Relaxed structures: CdPbSSe

Biaxial strain was applied to CdPbSSe in the (10-10) plane. Positive strain is tensile. The atoms and the rest of the lattice relaxed, so that the only stress is the imposed one.

CdPbSSe (R3m), -2% biaxial strain in the (10-10) plane, relaxed in PBEsol (VASP):
{"group": "Cm", "cell": {"a": 7.213, "b": 3.995, "c": 6.915, "beta": 109.87}, "sites": [["Cd", "2a", 0.4953, 0, 0.488], ["Pb", "2a", 0.0037, 0, 0.0089], ["S", "2a", 0.2617, 0.5, 0.2775], ["Se", "2a", 0.2393, 0, 0.7256]]}

CdPbSSe (R3m), -1% biaxial strain in the (10-10) plane, relaxed in PBEsol (VASP):
{"group": "Cm", "cell": {"a": 7.137, "b": 4.035, "c": 6.979, "beta": 109.7}, "sites": [["Cd", "2a", 0.4956, 0, 0.4878], ["Pb", "2a", 0.0032, 0, 0.0086], ["S", "2a", 0.2606, 0.5, 0.2779], ["Se", "2a", 0.2406, 0, 0.7257]]}

CdPbSSe (R3m), +1% biaxial strain in the (10-10) plane, relaxed in PBEsol (VASP):
{"group": "Cm", "cell": {"a": 6.989, "b": 4.117, "c": 7.103, "beta": 109.34}, "sites": [["Cd", "2a", 0.4959, 0, 0.4872], ["Pb", "2a", 0.0022, 0, 0.0078], ["S", "2a", 0.2583, 0.5, 0.2787], ["Se", "2a", 0.2436, 0, 0.7264]]}

CdPbSSe (R3m), +2% biaxial strain in the (10-10) plane, relaxed in PBEsol (VASP):
{"group": "Cm", "cell": {"a": 6.919, "b": 4.158, "c": 7.165, "beta": 109.15}, "sites": [["Cd", "2a", 0.4956, 0, 0.4867], ["Pb", "2a", 0.0016, 0, 0.0072], ["S", "2a", 0.2574, 0.5, 0.2792], ["Se", "2a", 0.2454, 0, 0.727]]}

CdPbSSe (R3m), +2% biaxial strain in the (10-10) plane, other dimensions held, relaxed in PBEsol (VASP):
{"group": "Cm", "cell": {"a": 7.06, "b": 4.158, "c": 7.166, "beta": 109.17}, "sites": [["Cd", "2a", 0.4955, 0, 0.4864], ["Pb", "2a", 0.0017, 0, 0.0069], ["S", "2a", 0.2583, 0.5, 0.2795], ["Se", "2a", 0.2445, 0, 0.7272]]}
